Tetragonal Ga3Al2N2P3 from first principles

The starting structure is that of GaP (F-43m), with 2/5 of the P replaced by N and 2/5 of the Ga replaced by Al in one ordered arrangement.

The geometry is from r2SCAN (our DFT code, 500 eV cutoff) under symmetry constraints. Single-point runs followed with the hybrid HSE06 (our DFT code).

Computing times, on virtual CPUs of a shared AMD EPYC server
Method | k-points | One run
r2SCAN (our DFT code) | 9×9×9 | 2 min on 1 CPU
r2SCAN (VASP) | 9×9×9 | not given
mBEEF (VASP) | 9×9×9 | not given
r2SCAN+SOC (our DFT code) | 9×9×9 | 1.9 min on 2 CPUs
HSEsol (our DFT code) | 5×5×5 | 66 s on 2 CPUs
HSE06 (our DFT code) | 5×5×5 | 63 s on 2 CPUs
One run is the wall time to compute the 10-atom cell from scratch, at fixed geometry with those k-points, plus any analysis of its bands, orbitals and charges, which differs between methods.

The formation energy's elemental references include orthorhombic P. For the thermal conductivity, force constants were fitted to randomly displaced supercells, with k-meshes of their own, for the phonons' Boltzmann equation with three-phonon, four-phonon and isotope scattering. The crystal is perfect, ordered and at its 0 K volume, and conduction and scattering by electrons are left out. With r2SCAN or PBEsol, half of about 90 measured crystals came within a fifth and nine in ten within a factor of 2, not counting the softest and most anharmonic, for which no value is given. A random alloy can conduct several times less than an ordered one, and tens of times less if its masses differ widely.

Property | r2SCAN | HSE06
Band gap (eV) | 0.38 | 0.78
Formation energy (eV/atom) | −0.557 | n/a
Volume per atom (Å³) | 16.05 | n/a
Mean lattice thermal conductivity at 300 K (W/(m K)) | 28.0 | n/a

In r2SCAN the gap is direct; the valence edge is mainly P p. Local-orbital PBEsol in the program CP2K disagrees on the band gap, giving 0.00 eV. LDA in the program VASP disagrees on the band gap, giving 0.00 eV.

At 0 K, r2SCAN finds no imaginary vibration at the zone centre.

The crystal is tetragonal (I-4m2). Its primitive cell in JSON:
{"lattice_angstrom": [[0.0, -3.5867, 0.0], [-3.5867, 0.0, 0.0], [1.7934, -1.7934, -12.476]], "species": ["N", "N", "Al", "Al", "P", "P", "P", "Ga", "Ga", "Ga"], "fractional": [[0.3437, 0.1563, 0.3125], [0.1563, 0.3437, 0.6875], [0.8077, 0.1923, 0.3847], [0.1923, 0.8077, 0.6153], [0.9426, 0.5574, 0.1147], [0.75, 0.75, 0.5], [0.5574, 0.9426, 0.8853], [0.6153, 0.3847, 0.7694], [0.0, 0.0, 0.0], [0.3847, 0.6153, 0.2306]]}